Relaxed structures: BaMgGe

In BaMgGe, every Mg atom was replaced by Ni or In. Each began in the structure of BaMgGe, and the atoms and the lattice relaxed within its symmetry.

BaMgGe (Pnma), relaxed in r2SCAN (VASP) (doubtful):
{"group": "Pnma", "cell": {"a": 8.223, "b": 4.772, "c": 8.696}, "sites": [["Ba", "4c", 0.0129, 0.25, 0.8195], ["Ge", "4c", 0.2045, 0.75, 0.6066], ["Mg", "4c", 0.1381, 0.25, 0.437]]}

BaMgGe (Pnma), relaxed in GAM (VASP) (doubtful: it relaxed to a cell whose proportions differ from the given one's by over 8%):
{"group": "Pnma", "cell": {"a": 8.433, "b": 5.038, "c": 8.41}, "sites": [["Ba", "4c", 0.0031, 0.25, 0.8172], ["Ge", "4c", 0.1998, 0.75, 0.606], ["Mg", "4c", 0.1501, 0.25, 0.4289]]}

BaNiGe (Pnma), relaxed in r2SCAN (VASP):
{"group": "Pnma", "cell": {"a": 7.734, "b": 4.193, "c": 9.726}, "sites": [["Ba", "4c", 0.0108, 0.75, 0.2031], ["Ge", "4c", 0.1954, 0.75, 0.542], ["Ni", "4c", 0.1018, 0.25, 0.4817]]}

BaNiGe (Pnma), relaxed in PBEsol (VASP):
{"group": "Pnma", "cell": {"a": 7.641, "b": 4.169, "c": 9.51}, "sites": [["Ba", "4c", 0.0091, 0.75, 0.2033], ["Ge", "4c", 0.1975, 0.75, 0.545], ["Ni", "4c", 0.1031, 0.25, 0.4803]]}

BaNiGe (Pnma), relaxed in GAM (VASP):
{"group": "Pnma", "cell": {"a": 8.051, "b": 4.304, "c": 9.748}, "sites": [["Ba", "4c", 0.0157, 0.75, 0.2105], ["Ge", "4c", 0.1949, 0.75, 0.5422], ["Ni", "4c", 0.098, 0.25, 0.4795]]}

BaInGe (Pnma), relaxed in r2SCAN (VASP) (doubtful):
{"group": "Pnma", "cell": {"a": 7.859, "b": 4.519, "c": 10.24}, "sites": [["Ba", "4c", 0.0117, 0.25, 0.8125], ["Ge", "4c", 0.2188, 0.75, 0.5857], ["In", "4c", 0.1426, 0.25, 0.4369]]}

BaInGe (Pnma), relaxed in PBEsol (VASP):
{"group": "Pnma", "cell": {"a": 7.733, "b": 4.553, "c": 9.805}, "sites": [["Ba", "4c", 0.0105, 0.25, 0.8142], ["Ge", "4c", 0.2173, 0.75, 0.591], ["In", "4c", 0.147, 0.25, 0.434]]}

BaInGe (Pnma), relaxed in GAM (VASP):
{"group": "Pnma", "cell": {"a": 7.987, "b": 4.74, "c": 10.28}, "sites": [["Ba", "4c", 0.0165, 0.25, 0.8055], ["Ge", "4c", 0.2288, 0.75, 0.5913], ["In", "4c", 0.1399, 0.25, 0.4401]]}
